Relaxed structures: BeBr2

The amount of B in BeBr2 was varied, by putting it in place of one Be atom in cells of 30 and 12 atoms. In each cell the atoms and the lattice relaxed.

BeBr2 (Ibam), relaxed in PBE+D3(BJ) (VASP):
{"group": "Ibam", "cell": {"a": 5.521, "b": 10.449, "c": 5.502}, "sites": [["Be", "4a", 0, 0, 0.25], ["Br", "8j", 0.2178, 0.1154, 0]]}

B substituting for Be in BeBr2 (Ibam), 10% B, spin-polarized, relaxed in PBE+D3(BJ) (VASP) (doubtful: the cells may differ in a second way, such as a distortion that only some of them made, so their differences needn't come from the stated change):
{"group": "C2", "cell": {"a": 17.451, "b": 10.462, "c": 12.338, "beta": 134.88}, "sites": [["B", "2a", 0, 0.0997, 0], ["Be", "2b", 0, 0.1, 0.5], ["Be", "4c", 0.0976, 0.6, 0.3962], ["Be", "4c", 0.1014, 0.5999, 0.9021], ["Be", "4c", 0.1993, 0.1001, 0.799], ["Be", "4c", 0.2043, 0.1, 0.3063], ["Br", "4c", 0.0416, 0.7155, 0.2034], ["Br", "4c", 0.0451, 0.4844, 0.7091], ["Br", "4c", 0.0562, 0.9849, 0.6934], ["Br", "4c", 0.0605, 0.2151, 0.199], ["Br", "4c", 0.1431, 0.2153, 0.6059], ["Br", "4c", 0.1479, 0.9847, 0.1131], ["Br", "4c", 0.1534, 0.7153, 0.5892], ["Br", "4c", 0.1575, 0.4846, 0.0952], ["Br", "4c", 0.2409, 0.485, 0.5019], ["Br", "4c", 0.2444, 0.7152, 0.0077]]}

B substituting for Be in BeBr2 (Ibam), 25% B, spin-polarized, relaxed in PBE+D3(BJ) (VASP) (doubtful: the cells may differ in a second way, such as a distortion that only some of them made, so their differences needn't come from the stated change):
12
Lattice="-2.9226 -3.0025 4.9471 -2.9226 -3.0025 -4.9471 5.3857 -5.5433 0" pbc="T T T"
Br -0.149 -6.925 -1.103
Br 2.497 -4.508 -1.103
Br -2.838 -4.366 -1.124
Br -0.199 -1.524 -1.124
B -4.441 -5.947 -0.268
Be 3.918 -5.773 -0.013
Be -1.57 -5.66 -0.013
Be 1.174 -5.716 0.161
Br -0.379 -10.416 0.916
Br -3.118 -7.022 0.916
Br 2.606 -6.831 1.378
Br -0.257 -4.602 1.378
